Computed properties of Hf3TiCN3 (Immm)

This crystal was derived from Hf3ZrCN3 (Immm; itself made from HfN by substitution) by replacing Zr by Ti.

Structure relaxed by r2SCAN in our DFT code. Relaxed separately: PBEsol (our DFT code).

Computing times, on virtual CPUs of a shared AMD EPYC server
Method | k-points | One run
r2SCAN (our DFT code) | 11×11×11 | 2.3 min on 1 CPU
PBEsol (our DFT code) | 11×11×11 | 1.7 min on 1 CPU
r2SCAN+SOC (our DFT code) | 11×11×11 | 75 s on 4 CPUs
HSE06 (our DFT code) | 9×9×9 | 88 s on 8 CPUs
RPA@r2SCAN (VASP) | n/a | not given
PBEsol+DMFT (w2dynamics) | 8×8×8 | not given
One run is the wall time to compute the 8-atom cell from scratch, at fixed geometry with those k-points, plus any analysis of its bands, orbitals and charges, which differs between methods. The RPA's time for a cell covers about twenty starts of its program, on the primitive cell and several k-meshes, which count as one run. DMFT's k-points and times are for primitive cells, which can have fewer atoms, and one run covers its bands and all the iterations of its loop.

The formation energy's elemental references include diamond-cubic C. The resistivity is only the part that phonons cause in a perfect, ordered crystal, by the Boltzmann equation with harmonic phonons and no thermal expansion. In tests, half of 74 compounds measured 1.1 to 2 times r2SCAN's value, or 1.2 to 2.1 times PBEsol's, in part from their defects. A quarter measured more, carbides often several times as much, and a few about a third less than was computed. Spin-orbit coupling is left out, and can matter with Hf: in tests with Ta, W, Re, Ir and Pt, leaving it out put the resistivity 4 to 36% low. The mean over directions is the inverse of the mean conductivity, and is near a polycrystal's value.

The crystal is orthorhombic, Immm (No. 71), with a = 4.467 Å, b = 4.505 Å, c = 9.030 Å. Its sites are C 2b (1/2, 0, 0); N 4i (0, 0, 0.250), 2d (0, 1/2, 0); Ti 2a (0, 0, 0); Hf 4j (1/2, 0, 0.246), 2c (0, 0, 1/2).

Method | Formation energy (eV/atom) | Volume per atom (Å³) | Resistivity from phonons at 300 K (mean over directions), in μΩ cm | Bulk modulus (GPa)
r2SCAN | −1.731 | 11.36 | 18.0 | n/a
PBEsol | −1.678 | 11.15 | 15.6 | 274

It has no band gap in r2SCAN, and the states at the Fermi level are mainly Hf d and Ti d. It has none in HSE06 either. Dynamical mean-field theory (PBEsol+DMFT in w2dynamics; U = 4.6 eV and J = 0.57 eV on Ti d; a static U of 6 eV on N p) describes the paramagnet at 600 K. Such results depend on U and J, and some true Mott insulators stay metals. The paramagnet is a Fermi liquid. It has a mass enhancement of 1.1 and no large unscreened d moment.

At 0 K, r2SCAN finds no imaginary vibration in a supercell of 512 atoms. The RPA's numerical error is about 5 meV per atom in a crystal with a clear gap and 15 in one without, or at times three times that, so it doesn't resolve smaller differences. In RPA@r2SCAN (VASP), at the r2SCAN geometry, this crystal's formation energy from the elements is −1.615 eV/atom.